Monoclinic Cd8SeS3Te4 from first principles

This crystal was modelled from Hg2SeTe (I-42d) by replacing 75% of the Se by S in an ordered pattern, then replacing Hg by Cd.

VASP relaxed the cell in r2SCAN, with PBE PAW potentials (S, Se, Cd, Te), a 450 eV cutoff, Gaussian smearing of 0.02 eV. That geometry also served for the hybrid HSE06 (VASP). A copy was also relaxed with PBEsol (VASP).

Computing times, on virtual CPUs of a shared Intel Xeon server
Method | k-points | One run
r2SCAN (VASP) | 4×4×3 | not given
r2SCAN (GPAW) | 4×4×3 | 13 min on 8 CPUs
PBEsol (VASP) | 4×4×3 | not given
r2SCAN-L (VASP) | 4×4×3 | not given
LAK (VASP) | 4×4×3 | not given
r2SCANh (VASP) | 2×2×2 | not given
HSE06 (VASP) | 2×2×2 | not given
One run is the wall time to compute the 16-atom cell from scratch, at fixed geometry with those k-points, plus any analysis of its bands, orbitals and charges, which differs between methods. Semilocal runs correct the energies, forces and stresses of HSE06 (VASP) for a coarse k-mesh, and a single run's time leaves them out.

Spin-orbit coupling is left out of the properties listed below, though the crystal holds Te. The formation energy's elemental references include the S8 molecule. The HSE06 k-mesh is coarse, which can put its gap about 0.1 eV off.

Band gap (eV): r2SCAN gives 1.12, HSE06 gives 1.55, PBEsol gives 0.62
Formation energy (eV/atom): r2SCAN gives −0.656, PBEsol gives −0.475
Volume per atom (Å³): r2SCAN gives 30.45, PBEsol gives 29.61
Harmonic-mean electron mass (m_e): r2SCAN gives 0.106, HSE06 gives 0.119, PBEsol gives 0.067

In r2SCAN the gap is direct; the conduction edge is mainly Cd s and Te s.

At 0 K, the machine-learned potential PET-OMat-S finds no imaginary vibration at the zone centre.

The crystal is monoclinic (C2). Its primitive cell in extended XYZ format, in Å:
16
Lattice="-3.1255 3.1259 -6.2313 3.1255 -3.1259 -6.2313 -6.2525 -6.2533 0" pbc="T T T"
S -6.224 -3.11 -3.116
S -0.028 -3.143 -3.116
S -3.126 -3.127 -0.004
Se 0 0 -6.228
Te -3.119 -6.24 -3.116
Te -3.134 -0.013 -3.116
Te 0 0 -0.009
Te -3.126 -3.127 -6.221
Cd -4.64 -4.87 -7.826
Cd -1.567 -1.788 -1.557
Cd -4.908 -1.558 -4.69
Cd 1.376 -1.614 -4.62
Cd -4.686 -4.466 -1.557
Cd -1.613 -1.383 -7.826
Cd -7.628 -4.639 -4.62
Cd -1.345 -4.696 -4.69